Crystal record: Ca6SnSiO2 (I4/mmm)

This crystal was derived from Ca3SiO (Pnma) by replacing 50% of the Si by Sn in an ordered pattern.

r2SCAN: meta-GGA DFT (VASP), gave the structure
HSE06: hybrid DFT (VASP), at the r2SCAN geometry
PBEsol: plane-wave DFT (VASP), relaxed for itself
MACE-MPA-0: machine-learned potential, relaxed for itself

Computing times, on virtual CPUs of a shared Intel Xeon server
Method | k-points | One run
r2SCAN (VASP) | 3×2×3 | not given
r2SCAN (GPAW) | 3×2×3 | 35 min on 8 CPUs
PBEsol (VASP) | 3×2×3 | not given
r2SCAN+rVV10 (VASP) | 3×2×3 | not given
mTASK (VASP) | 3×2×3 | not given
PBE0 (VASP) | 2×1×2 | not given
HSE06 (VASP) | 2×1×2 | not given
MACE-MPA-0 | n/a | under 1 s on 1 CPU
One run is the wall time to compute the 20-atom cell from scratch, at fixed geometry with those k-points, plus any analysis of its bands, orbitals and charges, which differs between methods.

To within 0.02 Å, the relaxed crystal has the higher symmetry Fm-3m. In a test of crystals so near a higher symmetry, about one in twenty had stopped over 1 meV per atom short of its minimum.

data_Ca6SnSiO2
_symmetry_space_group_name_H-M 'I4/mmm'
_symmetry_Int_Tables_number 139
_cell_length_a 6.743
_cell_length_b 6.743
_cell_length_c 9.545
_cell_angle_alpha 90
_cell_angle_beta 90
_cell_angle_gamma 90
loop_
_atom_site_label
_atom_site_fract_x
_atom_site_fract_y
_atom_site_fract_z
O1 0 0.5 0.25
Sn1 0 0 0.5
Si1 0 0 0
Ca1 0 0.5 0
Ca2 0.25 0.25 0.25

Method | Band gap (eV) | Formation energy (eV/atom) | Volume per atom (Å³) | Bulk modulus (GPa)
r2SCAN | 0.16 | −1.719 | 21.70 | n/a
HSE06 | 0.45 | n/a | n/a | n/a
PBEsol | 0.00 | −1.620 | 21.06 | n/a
MACE-MPA-0 | n/a | −1.613 | 22.53 | 58

The r2SCAN gap is so narrow that the bands may be crossed or inverted. PBE0 typically makes a semiconductor's gap 0.5 eV too wide. The hybrid PBE0 in the program VASP disagrees on the band gap, giving 0.90 eV. mTASK in the program VASP disagrees on the band gap, giving 0.88 eV.

At 0 K, MACE-MPA-0 finds no imaginary vibration in a supercell of 80 atoms.